Orthorhombic Gd2MnNi2 from first principles

This crystal was derived from Y2MnCo2 (Immm) by replacing Y by Gd, then replacing Co by Ni.

Method
Structure relaxed by PBEsol in our DFT code. Relaxed separately: the hybrid HSE06 (our DFT code) and the machine-learned potential MACE-MPA-0.

Computing times, on virtual CPUs of a shared AMD EPYC server
Method | k-points | One run
PBEsol (our DFT code) | 11×11×11 | 3.1 min on 1 CPU
r2SCAN (our DFT code) | 11×11×11 | 94 s on 2 CPUs
MS-B86bl (VASP) | 11×11×11 | not given
HSE06 (our DFT code) | 9×9×9 | 89 s on 16 CPUs
MACE-MPA-0 | n/a | under 1 s on 1 CPU
PBEsol+DMFT (w2dynamics) | 8×8×8 | not given
One run is the wall time to compute the 5-atom cell from scratch, at fixed geometry with those k-points, plus any analysis of its bands, orbitals and charges, which differs between methods. DMFT's k-points and times are for primitive cells, which can have fewer atoms, and one run covers its bands and all the iterations of its loop.

The formation energy's elemental references include antiferromagnetic fcc Mn. PBEsol: Without U the 4f levels lie too near the Fermi level. HSE06: An open 4f shell can settle in one of several states, which need not be the lowest. HSE06 tends to make a metal's bands too wide and its moments too large, so a GGA is often nearer to measurement. The density of states is a broadened average over interpolated bands, and can be 20% or more from the value at the Fermi level itself. Bulk Gd2MnNi2 was computed with one antiparallel order, which can lower its symmetry. At its relaxed geometry under PBEsol, the parallel order ends about 70 meV per magnetic atom higher, and no other order was tried.

Structure
The crystal is orthorhombic (Immm). Its primitive cell in POSCAR format:
Gd2MnNi2
1.0
-2.043 2.5741 4.2115
2.043 -2.5741 4.2115
2.043 2.5741 -4.2115
Mn Ni Gd
1 2 2
Direct
0 0.5 0.5
0.2538 0 0.2538
0.7462 0 0.7462
0.3012 0.3012 0
0.6988 0.6988 0

Properties
Property | PBEsol | HSE06 | MACE-MPA-0
Formation energy (eV/atom) | −0.237 | −0.290 | −0.259
Spin moment per atom (μB) | 2.31 | 2.07 | n/a
Volume per atom (Å³) | 17.72 | 19.90 | 19.21
Bulk modulus (GPa) | 90 | n/a | 69
Density of states at E_F (states/eV per atom) | 0.97 | 0.56 | n/a
Shear modulus (GPa) | 25 | n/a | 24

It has no band gap in PBEsol. It has none in HSE06 either. Dynamical mean-field theory (PBEsol+DMFT in w2dynamics; U = 6 eV and J = 0.76 eV on Mn d; U = 8.5 eV and J = 0.93 eV on Ni d; no 4f states) describes the paramagnet at 600 K. Such results depend on U and J. The paramagnet is a bad metal, in which d electrons of Mn scatter too strongly to form quasiparticles, so it has no mass enhancement. It has unscreened d moments of up to 3.2 μB.

Stability
At 0 K, PBEsol finds no imaginary vibration at the zone centre.